Crystal record: InGa3B4Se8 (P3m1)

This crystal was modelled from InGa3Al4Se8 (P3m1; itself made from GaSe by substitution) by replacing Al by B.

HSE06+D3: hybrid DFT (VASP), gave the structure
r2SCAN+D3(BJ): meta-GGA DFT (VASP), relaxed for itself
MACE-MPA-0+D3(BJ): machine-learned potential, relaxed for itself
rev-vdW-DF2: plane-wave DFT (VASP), relaxed for itself

Computing times, on virtual CPUs of a shared Intel Xeon server
Method | k-points | One run
HSE06+D3 (VASP) | 5×5×1 | 20 min on 16 CPUs
rev-vdW-DF2 (VASP) | 9×9×1 | 2.6 min on 6 CPUs
r2SCAN+D3(BJ) (VASP) | 9×9×1 | 6.6 min on 2 CPUs
MACE-MPA-0+D3(BJ) | n/a | under 1 s on 1 CPU
One run is the wall time to compute the 16-atom cell from scratch, at fixed geometry with those k-points, plus any analysis of its bands, orbitals and charges, which differs between methods. Semilocal runs correct the energies, forces and stresses of HSE06+D3 (VASP) for a coarse k-mesh, and a single run's time leaves them out.

HSE06+D3 (VASP): In tests on layered crystals, this functional mostly had a layer's own lattice within 1%, but put the layers 2 to 3% too far apart. The HSE06+D3 k-mesh is coarse, which can put its gap about 0.05 eV off.

The crystal is trigonal (P3m1). Its primitive cell in POSCAR format:
InGa3B4Se8
1.0
3.4812 0 0
-1.7406 3.0148 0
0 0 31.6121
B Ga Se In
4 3 8 1
Direct
0 0 0.5448
0.6667 0.3333 0.7141
0 0 0.0374
0.3333 0.6667 0.2849
0.3333 0.6667 0.2191
0.6667 0.3333 0.78
0 0 0.9716
0 0 0.6866
0.6667 0.3333 0.9311
0.6667 0.3333 0.0648
0 0 0.3123
0 0 0.1786
0.3333 0.6667 0.5723
0 0 0.8202
0.3333 0.6667 0.4241
0 0 0.4731

In has 1 B at 2.27 and 3 Se at 2.54 Å; Ga has 1 B at 2.08 and 3 Se at 2.38 Å.

Property | HSE06+D3 | r2SCAN+D3(BJ) | MACE-MPA-0+D3(BJ) | rev-vdW-DF2
Band gap (eV) | 0.86 | 0.39 | n/a | 0.05
Formation energy (eV/atom) | n/a | −0.204 | −0.171 | −0.109
Volume per atom (Å³) | 20.74 | 20.46 | 21.12 | 20.59
Harmonic-mean electron mass (m_e) | n/a | 0.449 | n/a | n/a
Harmonic-mean hole mass (m_e) | n/a | 0.44 | n/a | n/a

In HSE06+D3 the gap is indirect.

At 0 K, MACE-MPA-0+D3(BJ) finds a vibration that is very soft or unstable.